Crystal record: CaH2GeO4 (I-42d)

CaH2GeO4 was built from SrH2GeO4 (I-42d) by replacing Sr by Ca.

r2SCAN: meta-GGA DFT (VASP), gave the structure
HSE06@PBE: hybrid DFT (GPAW), at the r2SCAN geometry
PBEsol: plane-wave DFT (VASP), relaxed for itself
SevenNet-l3i5: machine-learned potential, relaxed for itself

Computing times, on virtual CPUs of a shared Intel Xeon server
Method | k-points | One run
r2SCAN (VASP) | 5×5×5 | not given
PBEsol (VASP) | 5×5×5 | not given
mBJ (VASP) | 5×5×5 | not given
HSE06@PBE (GPAW) | 3×3×3 | 2.8 min on 4 CPUs
SevenNet-l3i5 | n/a | 1.3 s on 1 CPU
One run is the wall time to compute the 16-atom cell from scratch, at fixed geometry with those k-points, plus any analysis of its bands, orbitals and charges, which differs between methods.

A machine-learned potential finds that this structure, once disturbed, distorts and gains at least 9 meV per atom.

{"space_group": "I-42d (No. 122)", "abc_angstrom": [7.089, 7.089, 6.506], "angles": [90, 90, 90], "sites": [["H", "8d", 0.25, 0.3125, 0.375], ["O", "16e", 0.0823, 0.3183, 0.4116], ["Ge", "4a", 0, 0, 0], ["Ca", "4b", 0, 0, 0.5]]}

Ca has 8 O at 2.40 to 2.62 Å; Ge has 4 O at 1.76 Å.

Property | r2SCAN | HSE06@PBE | PBEsol | SevenNet-l3i5
Band gap (eV) | 4.98 | 6.20 | 4.26 | n/a
Formation energy (eV/atom) | −1.991 | n/a | −1.952 | −1.827
Volume per atom (Å³) | 10.22 | n/a | 10.15 | 10.54
Harmonic-mean electron mass (m_e) | 0.438 | n/a | 0.428 | n/a
Harmonic-mean hole mass (m_e) | 2.79 | n/a | 2.57 | n/a

In r2SCAN the gap is nearly direct; the valence edge is mainly O p; the conduction edge is mainly O s, Ge s and O p. mBJ in the program VASP disagrees on the harmonic-mean electron mass, giving 0.566 m_e.

At 0 K, SevenNet-l3i5 finds it unstable, with imaginary vibration at the zone centre (down to 572i cm⁻¹).